Relaxed structures: Sb2Te3

In Sb2Te3, a fraction x of the Te atoms was replaced by Se. Every composition used one cell of 10 atoms with 6 of these sites, and the atoms and the lattice relaxed.

Sb2Te3 (C2/m), relaxed in r2SCAN+D3(BJ) (VASP):
{"group": "C2/m", "cell": {"a": 7.416, "b": 4.277, "c": 10.629, "beta": 103.53}, "sites": [["Sb", "4i", 0.1024, 0.5, 0.8092], ["Te", "2a", 0, 0, 0], ["Te", "4i", 0.2142, 0, 0.6449]]}

Sb2Te3 (C2/m), relaxed in rev-vdW-DF2 (VASP):
{"group": "C2/m", "cell": {"a": 7.485, "b": 4.316, "c": 10.421, "beta": 103.91}, "sites": [["Sb", "4i", 0.101, 0.5, 0.8043], ["Te", "2a", 0, 0, 0], ["Te", "4i", 0.211, 0, 0.6343]]}

Sb2Te3 (C2/m), relaxed in BEEF-vdW (VASP):
{"group": "C2/m", "cell": {"a": 7.562, "b": 4.361, "c": 10.91, "beta": 103.38}, "sites": [["Sb", "4i", 0.1028, 0.5, 0.8103], ["Te", "2a", 0, 0, 0], ["Te", "4i", 0.216, 0, 0.6489]]}

Sb2Te3 (C2/m), relaxed in PBEsol+D3 (GPAW):
{"group": "C2/m", "cell": {"a": 7.368, "b": 4.248, "c": 10.028, "beta": 104.26}, "sites": [["Sb", "4i", 0.1001, 0.5, 0.801], ["Te", "2a", 0, 0, 0], ["Te", "4i", 0.2082, 0, 0.626]]}

Sb2Te2Se (Cm), relaxed in r2SCAN+D3(BJ) (VASP):
{"group": "Cm", "cell": {"a": 20.566, "b": 4.196, "c": 7.235, "beta": 96.7}, "sites": [["Sb", "2a", 0.0907, 0.5, 0.1867], ["Sb", "2a", 0.0936, 0, 0.7033], ["Sb", "2a", 0.4022, 0.5, 0.3047], ["Sb", "2a", 0.4084, 0, 0.8078], ["Se", "2a", 0.336, 0.5, 0.6153], ["Se", "2a", 0.4967, 0.5, 0.9986], ["Te", "2a", 0.174, 0, 0.3891], ["Te", "2a", 0.1809, 0.5, 0.8885], ["Te", "2a", 0.3178, 0, 0.1079], ["Te", "2a", 0.4997, 0, 0.4982]]}

Sb2Te2Se (Cm), relaxed in rev-vdW-DF2 (VASP):
{"group": "Cm", "cell": {"a": 20.219, "b": 4.23, "c": 7.296, "beta": 96.86}, "sites": [["Sb", "2a", 0.094, 0.5, 0.194], ["Sb", "2a", 0.0992, 0, 0.6973], ["Sb", "2a", 0.4047, 0.5, 0.2951], ["Sb", "2a", 0.4068, 0, 0.8123], ["Se", "2a", 0.0035, 0, 0.0006], ["Se", "2a", 0.1689, 0, 0.3866], ["Te", "2a", 0.0004, 0.5, 0.502], ["Te", "2a", 0.1865, 0.5, 0.894], ["Te", "2a", 0.3146, 0, 0.1107], ["Te", "2a", 0.3213, 0.5, 0.6076]]}

Sb2Te2Se (Cm), relaxed in BEEF-vdW (VASP):
{"group": "Cm", "cell": {"a": 21.443, "b": 4.274, "c": 7.382, "beta": 96.63}, "sites": [["Sb", "2a", 0.088, 0.5, 0.1916], ["Sb", "2a", 0.0978, 0, 0.6928], ["Sb", "2a", 0.4096, 0.5, 0.297], ["Sb", "2a", 0.4096, 0, 0.8131], ["Se", "2a", 0.0024, 0, 0.0048], ["Se", "2a", 0.1598, 0, 0.3835], ["Te", "2a", 0.0004, 0.5, 0.5021], ["Te", "2a", 0.178, 0.5, 0.8916], ["Te", "2a", 0.3243, 0, 0.1112], ["Te", "2a", 0.3302, 0.5, 0.6124]]}

Sb2TeSe2 (C2/m), relaxed in rev-vdW-DF2 (VASP):
{"group": "C2/m", "cell": {"a": 19.73, "b": 4.148, "c": 7.161, "beta": 98.09}, "sites": [["Sb", "4i", 0.154, 0, 0.5514], ["Sb", "4i", 0.158, 0.5, 0.0442], ["Se", "4i", 0.0777, 0, 0.8529], ["Se", "4i", 0.2484, 0, 0.2504], ["Te", "4i", 0.064, 0.5, 0.3432]]}

Sb2TeSe2 (C2/m), relaxed in BEEF-vdW (VASP):
{"group": "C2/m", "cell": {"a": 20.976, "b": 4.191, "c": 7.255, "beta": 98.41}, "sites": [["Sb", "4i", 0.1551, 0.5, 0.0507], ["Sb", "4i", 0.1639, 0, 0.5416], ["Se", "4i", 0.0869, 0.5, 0.3474], ["Se", "4i", 0.249, 0.5, 0.7446], ["Te", "4i", 0.0725, 0, 0.8435]]}

Sb2TeSe2 (C2/m), relaxed in PBEsol+D3 (GPAW):
{"group": "C2/m", "cell": {"a": 19.014, "b": 4.082, "c": 7.047, "beta": 98.09}, "sites": [["Sb", "4i", 0.1525, 0, 0.5505], ["Sb", "4i", 0.1562, 0.5, 0.0439], ["Se", "4i", 0.0741, 0, 0.8531], ["Se", "4i", 0.2484, 0, 0.2508], ["Te", "4i", 0.0601, 0.5, 0.3422]]}

Sb4TeSe5 (Cm), relaxed in r2SCAN+D3(BJ) (VASP):
{"group": "Cm", "cell": {"a": 19.753, "b": 4.068, "c": 7.037, "beta": 96.96}, "sites": [["Sb", "2a", 0.0915, 0.5, 0.2009], ["Sb", "2a", 0.0946, 0, 0.693], ["Sb", "2a", 0.4032, 0, 0.8012], ["Sb", "2a", 0.4056, 0.5, 0.302], ["Se", "2a", 0.1709, 0, 0.3913], ["Se", "2a", 0.3264, 0.5, 0.607], ["Se", "2a", 0.3272, 0, 0.1105], ["Se", "2a", 0.4977, 0, 0.4993], ["Se", "2a", 0.4987, 0.5, 0.0001], ["Te", "2a", 0.1843, 0.5, 0.8947]]}

Sb4TeSe5 (Cm), relaxed in rev-vdW-DF2 (VASP):
{"group": "Cm", "cell": {"a": 19.421, "b": 4.102, "c": 7.1, "beta": 97.09}, "sites": [["Sb", "2a", 0.0966, 0, 0.6984], ["Sb", "2a", 0.0984, 0.5, 0.1997], ["Sb", "2a", 0.404, 0.5, 0.3061], ["Sb", "2a", 0.4055, 0, 0.7979], ["Se", "2a", 0.0012, 0, 0.0008], ["Se", "2a", 0.0028, 0.5, 0.5002], ["Se", "2a", 0.1777, 0.5, 0.8901], ["Se", "2a", 0.1784, 0, 0.3955], ["Se", "2a", 0.3241, 0.5, 0.6072], ["Te", "2a", 0.3113, 0, 0.104]]}

Sb4TeSe5 (Cm), relaxed in BEEF-vdW (VASP):
{"group": "Cm", "cell": {"a": 20.777, "b": 4.144, "c": 7.181, "beta": 96.93}, "sites": [["Sb", "2a", 0.0868, 0.5, 0.2014], ["Sb", "2a", 0.0945, 0, 0.6926], ["Sb", "2a", 0.4036, 0, 0.8022], ["Sb", "2a", 0.4101, 0.5, 0.3002], ["Se", "2a", 0.1646, 0, 0.3913], ["Se", "2a", 0.3317, 0.5, 0.6107], ["Se", "2a", 0.333, 0, 0.1075], ["Se", "2a", 0.4982, 0, 0.4958], ["Se", "2a", 0.4985, 0.5, 0.004], ["Te", "2a", 0.179, 0.5, 0.8944]]}

Sb2Se3 (C2/m), relaxed in r2SCAN+D3(BJ) (VASP):
{"group": "C2/m", "cell": {"a": 6.967, "b": 4.022, "c": 9.926, "beta": 103.52}, "sites": [["Sb", "4i", 0.1015, 0.5, 0.8062], ["Se", "2a", 0, 0, 0], ["Se", "4i", 0.2151, 0, 0.6462]]}

Sb2Se3 (C2/m), relaxed in rev-vdW-DF2 (VASP):
{"group": "C2/m", "cell": {"a": 7.033, "b": 4.06, "c": 9.759, "beta": 103.86}, "sites": [["Sb", "4i", 0.1004, 0.5, 0.8019], ["Se", "2a", 0, 0, 0], ["Se", "4i", 0.2122, 0, 0.6364]]}

Sb2Se3 (C2/m), relaxed in BEEF-vdW (VASP):
{"group": "C2/m", "cell": {"a": 7.1, "b": 4.098, "c": 10.55, "beta": 102.9}, "sites": [["Sb", "4i", 0.104, 0.5, 0.8142], ["Se", "2a", 0, 0, 0], ["Se", "4i", 0.2209, 0, 0.6627]]}
